Relaxed structures: Y3C2

Hydrostatic pressure was applied to Y3C2. The atoms and the lattice relaxed at each pressure.

Y3C2 (R-3m), at 0.5 GPa, relaxed in r2SCAN (VASP):
{"group": "R-3m", "cell": {"a": 3.624, "c": 28.06}, "sites": [["C", "6c", 0, 0, 0.3901], ["Y", "3a", 0, 0, 0], ["Y", "6c", 0, 0, 0.236]]}

Y3C2 (R-3m), at 0.5 GPa, relaxed in PBEsol (ABINIT):
{"group": "R-3m", "cell": {"a": 3.577, "c": 27.665}, "sites": [["C", "6c", 0, 0, 0.3904], ["Y", "3a", 0, 0, 0], ["Y", "6c", 0, 0, 0.235]]}

Y3C2 (R-3m), at 1 GPa, relaxed in r2SCAN (VASP):
{"group": "R-3m", "cell": {"a": 3.617, "c": 27.92}, "sites": [["C", "6c", 0, 0, 0.3903], ["Y", "3a", 0, 0, 0], ["Y", "6c", 0, 0, 0.2355]]}

Y3C2 (R-3m), at 1 GPa, relaxed in PBEsol (ABINIT):
{"group": "R-3m", "cell": {"a": 3.569, "c": 27.541}, "sites": [["C", "6c", 0, 0, 0.3905], ["Y", "3a", 0, 0, 0], ["Y", "6c", 0, 0, 0.2346]]}

Y3C2 (R-3m), at 1.5 GPa, relaxed in r2SCAN (VASP):
{"group": "R-3m", "cell": {"a": 3.61, "c": 27.797}, "sites": [["C", "6c", 0, 0, 0.3905], ["Y", "3a", 0, 0, 0], ["Y", "6c", 0, 0, 0.2351]]}

Y3C2 (R-3m), at 1.5 GPa, relaxed in PBEsol (ABINIT):
{"group": "R-3m", "cell": {"a": 3.562, "c": 27.4}, "sites": [["C", "6c", 0, 0, 0.3908], ["Y", "3a", 0, 0, 0], ["Y", "6c", 0, 0, 0.2341]]}
